Relaxed structures: Rh5Pt

In Rh5Pt, a fraction x of the Pt atoms was replaced by Ni. Every composition used one cell of 12 atoms with 2 of these sites, and the atoms and the lattice relaxed.

Rh5Pt (P4/mmm), relaxed in vdW-DF2 (VASP):
{"group": "P4/mmm", "cell": {"a": 2.804, "c": 11.948}, "sites": [["Pt", "1d", 0.5, 0.5, 0.5], ["Rh", "1a", 0, 0, 0], ["Rh", "2g", 0, 0, 0.3263], ["Rh", "2h", 0.5, 0.5, 0.1648]]}

Rh5Pt (P4/mmm), relaxed in r2SCAN+rVV10 (our DFT code):
{"group": "P4/mmm", "cell": {"a": 2.691, "c": 11.466}, "sites": [["Pt", "1d", 0.5, 0.5, 0.5], ["Rh", "1a", 0, 0, 0], ["Rh", "2g", 0, 0, 0.3273], ["Rh", "2h", 0.5, 0.5, 0.1651]]}

Rh10NiPt (I4/mmm), spin-polarized, relaxed in PBEsol (our DFT code):
{"group": "I4/mmm", "cell": {"a": 3.769, "c": 22.65}, "sites": [["Ni", "2b", 0, 0, 0.5], ["Pt", "2a", 0, 0, 0], ["Rh", "4d", 0, 0.5, 0.25], ["Rh", "4e", 0, 0, 0.1662], ["Rh", "4e", 0, 0, 0.3338], ["Rh", "8g", 0, 0.5, 0.0833]]}

Rh10NiPt (I4/mmm), spin-polarized, relaxed in vdW-DF2 (VASP):
{"group": "I4/mmm", "cell": {"a": 3.934, "c": 23.628}, "sites": [["Ni", "2b", 0, 0, 0.5], ["Pt", "2a", 0, 0, 0], ["Rh", "4d", 0, 0.5, 0.25], ["Rh", "4e", 0, 0, 0.1662], ["Rh", "4e", 0, 0, 0.3336], ["Rh", "8g", 0, 0.5, 0.0834]]}

Rh10NiPt (I4/mmm), spin-polarized, relaxed in r2SCAN+rVV10 (our DFT code):
{"group": "I4/mmm", "cell": {"a": 3.779, "c": 22.708}, "sites": [["Ni", "2b", 0, 0, 0.5], ["Pt", "2a", 0, 0, 0], ["Rh", "4d", 0, 0.5, 0.25], ["Rh", "4e", 0, 0, 0.1661], ["Rh", "4e", 0, 0, 0.3335], ["Rh", "8g", 0, 0.5, 0.0833]]}

Rh10NiPt (I4/mmm), spin-polarized, relaxed in HSE06 (our DFT code) (doubtful):
{"group": "I4/mmm", "cell": {"a": 3.784, "c": 22.713}, "sites": [["Ni", "2b", 0, 0, 0.5], ["Pt", "2a", 0, 0, 0], ["Rh", "4d", 0, 0.5, 0.25], ["Rh", "4e", 0, 0, 0.1663], ["Rh", "4e", 0, 0, 0.3333], ["Rh", "8g", 0, 0.5, 0.0839]]}

Rh5Ni (P4/mmm), relaxed in vdW-DF2 (VASP):
{"group": "P4/mmm", "cell": {"a": 2.779, "c": 11.47}, "sites": [["Ni", "1d", 0.5, 0.5, 0.5], ["Rh", "1a", 0, 0, 0], ["Rh", "2g", 0, 0, 0.3443], ["Rh", "2h", 0.5, 0.5, 0.1727]]}

Rh5Ni (P4/mmm), relaxed in r2SCAN+rVV10 (our DFT code):
{"group": "P4/mmm", "cell": {"a": 2.67, "c": 11.005}, "sites": [["Ni", "1d", 0.5, 0.5, 0.5], ["Rh", "1a", 0, 0, 0], ["Rh", "2g", 0, 0, 0.3448], ["Rh", "2h", 0.5, 0.5, 0.1729]]}
